Relaxed structures: TlAsSe3

Films of TlAsSe3 with (100) faces were cut to different thicknesses. Each has the bulk's composition, and bare surfaces. Indices refer to the conventional cell of the ordered crystal (P21). The in-plane lattice was held at the bulk's, and all atoms relaxed.

The (100) surface of TlAsSe3 (P21), 14.3 Å film, relaxed in PBEsol:
30
Lattice="7.9007 0 0 0 7.3432 0 0 0 27.1759" pbc="T T F"
Tl 4.937 1.833 6.97
Se 1.515 3.489 7.015
As 3.508 5.948 7.836
Se 7.586 3.09 8.394
Se 5.559 6.736 8.637
Se 3.275 3.746 8.888
Se 2.564 0.582 9.11
As 0.295 1.111 9.77
Se 5.277 3.474 10.643
Tl 7.737 5.387 11.144
Se 1.188 2.417 11.638
Tl 4.516 0.498 11.723
As 4.139 4.488 12.512
Se 7.387 1.98 13.21
Se 1.941 6.443 13.425
Se 5.891 5.459 13.75
Se 3.437 2.579 13.966
As 0.188 0.071 14.663
Se 5.138 2.142 15.538
Tl 0.566 4.061 15.453
Tl 3.787 6.516 16.032
Se 1.326 1.085 16.533
As 4.245 3.448 17.406
Se 6.515 3.977 18.066
Se 7.225 0.813 18.288
Se 1.609 5.166 18.539
Se 3.635 1.469 18.781
As 7.458 5.954 19.34
Se 5.465 1.071 20.161
Tl 0.987 2.726 20.205

The (100) surface of TlAsSe3 (P21), 19.1 Å film, relaxed in PBEsol:
40
Lattice="7.9007 0 0 0 7.3432 0 0 0 31.9579" pbc="T T F"
Tl 4.928 1.841 6.95
Se 1.487 3.47 7.023
As 3.5 5.944 7.799
Se 7.572 3.042 8.414
Se 5.565 6.716 8.561
Se 3.248 3.755 8.873
Se 2.58 0.571 9.09
As 0.321 1.068 9.787
Se 5.266 3.53 10.631
Tl 7.807 5.332 11.147
Se 1.247 2.37 11.636
Tl 4.596 0.503 11.677
As 4.111 4.459 12.517
Se 7.437 2.079 13.233
Se 1.927 6.47 13.458
Se 5.88 5.486 13.69
Se 3.581 2.492 13.975
As 0.216 0.152 14.639
Se 5.339 2.181 15.519
Tl 0.02 4.377 15.945
Tl 3.97 6.598 16.012
Se 1.389 1.45 16.439
As 4.166 3.479 17.318
Se 7.531 1.139 17.983
Se 1.93 5.488 18.268
Se 5.878 4.504 18.5
Se 3.486 1.552 18.725
As 0.161 6.516 19.441
Se 5.198 1.261 20.322
Tl 0.646 3.129 20.281
Tl 3.857 5.642 20.811
Se 1.315 0.101 21.327
As 4.271 2.563 22.171
Se 6.53 3.06 22.868
Se 7.198 7.219 23.085
Se 1.615 4.259 23.397
Se 3.622 0.589 23.544
As 7.45 5.031 24.158
Se 5.438 0.161 24.935
Tl 0.978 1.79 25.008
